Relaxed structures: SrCaF4

In SrCaF4, a fraction x of the Ca atoms was replaced by Mg. Every composition used one cell of 12 atoms with 2 of these sites, and the atoms and the lattice relaxed.

Sr2CaMgF8 (I4/mmm), unstable to distortion according to a learned potential, relaxed in PBE (Quantum ESPRESSO):
{"group": "I4/mmm", "cell": {"a": 5.548, "c": 11.24}, "sites": [["Ca", "2b", 0, 0, 0.5], ["F", "16m", 0.2404, 0.2404, 0.115], ["Mg", "2a", 0, 0, 0], ["Sr", "4d", 0, 0.5, 0.25]]}

SrMgF4 (P4/mmm), relaxed in PBE (Quantum ESPRESSO):
{"group": "P4/mmm", "cell": {"a": 3.812, "c": 5.586}, "sites": [["F", "4i", 0, 0.5, 0.2222], ["Mg", "1a", 0, 0, 0], ["Sr", "1d", 0.5, 0.5, 0.5]]}
